Relaxed structures: HfTiO4

Shear strain was applied to HfTiO4 between [001] and [010]. The strain is the decrease of the right angle between them, in hundredths of a radian. Indices refer to the conventional cell of the ordered crystal (Pmn21). Only the atoms relaxed in the strained cells.

HfTiO4 (Pmn21), +1.12% shear strain between [001] and [010], relaxed in PBE (VASP):
{"group": "Pm", "cell": {"a": 6.25, "b": 3.919, "c": 9.308, "beta": 90.64}, "sites": [["Hf", "1a", 0.2472, 0, 0.1372], ["Hf", "1b", 0.7498, 0.5, 0.6373], ["O", "1a", 0.2536, 0, 0.9126], ["O", "1a", 0.509, 0, 0.2549], ["O", "1a", 0.747, 0, 0.5785], ["O", "1a", 0.9876, 0, 0.2543], ["O", "1b", 0.0136, 0.5, 0.753], ["O", "1b", 0.245, 0.5, 0.0784], ["O", "1b", 0.4923, 0.5, 0.7563], ["O", "1b", 0.7518, 0.5, 0.4126], ["Ti", "1a", 0.7503, 0, 0.3625], ["Ti", "1b", 0.2529, 0.5, 0.8625]]}

HfTiO4 (Pmn21), +2.25% shear strain between [001] and [010], relaxed in PBE (VASP):
{"group": "Pm", "cell": {"a": 6.25, "b": 3.919, "c": 9.309, "beta": 91.29}, "sites": [["Hf", "1a", 0.2456, 0, 0.1372], ["Hf", "1b", 0.7482, 0.5, 0.6373], ["O", "1a", 0.2571, 0, 0.9127], ["O", "1a", 0.51, 0, 0.2537], ["O", "1a", 0.7428, 0, 0.5784], ["O", "1a", 0.9887, 0, 0.2555], ["O", "1b", 0.0143, 0.5, 0.7523], ["O", "1b", 0.2395, 0.5, 0.0782], ["O", "1b", 0.4931, 0.5, 0.757], ["O", "1b", 0.7542, 0.5, 0.4127], ["Ti", "1a", 0.7519, 0, 0.3625], ["Ti", "1b", 0.2546, 0.5, 0.8625]]}

HfTiO4 (Pmn21), +3.38% shear strain between [001] and [010], relaxed in PBE (VASP):
{"group": "Pm", "cell": {"a": 6.251, "b": 3.919, "c": 9.31, "beta": 91.94}, "sites": [["Hf", "1a", 0.2442, 0, 0.1371], ["Hf", "1b", 0.7465, 0.5, 0.6372], ["O", "1a", 0.2597, 0, 0.913], ["O", "1a", 0.5106, 0, 0.2534], ["O", "1a", 0.7382, 0, 0.5782], ["O", "1a", 0.9892, 0, 0.2558], ["O", "1b", 0.0146, 0.5, 0.7518], ["O", "1b", 0.2362, 0.5, 0.078], ["O", "1b", 0.4934, 0.5, 0.7575], ["O", "1b", 0.7578, 0.5, 0.4129], ["Ti", "1a", 0.7537, 0, 0.3625], ["Ti", "1b", 0.256, 0.5, 0.8626]]}
